Relaxed structures: InPS2Se2

Films of InPS2Se2 with (100) faces were cut to different thicknesses. Each has the bulk's composition, and bare surfaces. Indices refer to the conventional cell of the ordered crystal (C2). On the tetragonal axes of the simpler crystal in which S and Se aren't told apart, (100) is of the type {100}. The in-plane lattice was held at the bulk's, and all atoms relaxed.

InPS2Se2 (C2), relaxed in PBEsol:
{"group": "C2", "cell": {"a": 8.155, "b": 9.164, "c": 5.699, "beta": 133.83}, "sites": [["In", "2a", 0, 0.9974, 0], ["P", "2b", 0, 0.2438, 0.5], ["S", "4c", 0.2323, 0.1267, 0.9225], ["Se", "4c", 0.1955, 0.3734, 0.4345]]}

The (100) surface of InPS2Se2 (C2), 5.9 Å film, relaxed in PBEsol:
12
Lattice="5.6988 0 0 0 9.1645 0 0 0 18.6751" pbc="T T F"
Se 1.874 1.974 6.578
S 4.913 3.913 6.861
P 0.25 2.478 7.891
Se 4.427 0.944 8.503
In 3.081 3.572 8.499
S 1.972 7.817 8.974
S 0.954 3.235 9.701
Se 4.197 5.526 10.172
In 5.544 8.154 10.176
P 2.676 7.06 10.784
S 3.712 8.496 11.815
Se 1.052 6.556 12.097

The (100) surface of InPS2Se2 (C2), 8.8 Å film, relaxed in PBEsol:
18
Lattice="5.6988 0 0 0 9.1645 0 0 0 21.6165" pbc="T T F"
Se 1.928 1.684 6.628
S 4.895 3.671 6.55
P 0.322 2.481 7.772
In 3.2 3.646 8.391
Se 4.45 1.102 8.743
S 0.988 3.542 9.437
S 1.806 8.027 9.486
Se 4.371 5.696 9.648
In 0.051 0.102 10.808
P 2.9 6.876 10.808
Se 1.43 5.696 11.968
S 3.995 8.027 12.131
S 4.812 3.542 12.18
Se 1.35 1.102 12.874
In 2.601 3.646 13.226
P 5.479 2.481 13.845
Se 3.873 1.684 14.989
S 0.906 3.671 15.066

The (100) surface of InPS2Se2 (C2), 11.8 Å film, relaxed in PBEsol:
24
Lattice="5.6988 0 0 0 9.1645 0 0 0 24.558" pbc="T T F"
Se 1.897 1.717 6.643
S 4.84 3.687 6.57
P 0.282 2.505 7.78
In 3.169 3.627 8.439
Se 4.434 1.1 8.753
S 1.762 7.945 9.401
S 0.944 3.545 9.458
Se 4.375 5.65 9.721
In 0.079 0.063 10.779
P 2.882 6.894 10.77
Se 1.401 5.747 11.973
S 3.948 8.081 12.086
S 4.727 3.499 12.472
Se 1.576 1.165 12.585
P 0.094 2.312 13.787
In 2.898 4.645 13.779
Se 4.3 1.068 14.837
S 2.033 8.128 15.1
S 1.215 3.362 15.157
Se 4.241 5.683 15.805
In 5.506 8.209 16.119
P 2.695 7.087 16.778
Se 1.08 6.3 17.915
S 3.836 8.269 17.988

The (100) surface of InPS2Se2 (C2), 14.7 Å film, relaxed in PBEsol:
30
Lattice="5.6988 0 0 0 9.1645 0 0 0 27.4994" pbc="T T F"
S 4.845 3.688 6.569
Se 1.898 1.717 6.651
P 0.281 2.509 7.786
In 3.164 3.634 8.432
Se 4.433 1.107 8.76
S 1.75 7.941 9.392
S 0.942 3.557 9.46
Se 4.365 5.656 9.715
In 0.075 0.05 10.779
P 2.87 6.897 10.767
Se 1.399 5.764 11.989
S 3.94 8.074 12.082
S 4.68 3.418 12.389
Se 1.561 1.13 12.613
P 0.076 2.331 13.75
In 2.926 4.623 13.75
Se 4.29 1.13 14.887
S 1.171 3.418 15.11
S 1.911 8.074 15.418
Se 4.453 5.764 15.51
In 0.078 0.05 16.721
P 2.982 6.897 16.733
Se 1.486 5.656 17.784
S 4.909 3.557 18.039
S 4.102 7.941 18.107
Se 1.418 1.107 18.74
In 2.688 3.634 19.068
P 5.57 2.509 19.713
Se 3.954 1.717 20.848
S 1.007 3.688 20.931
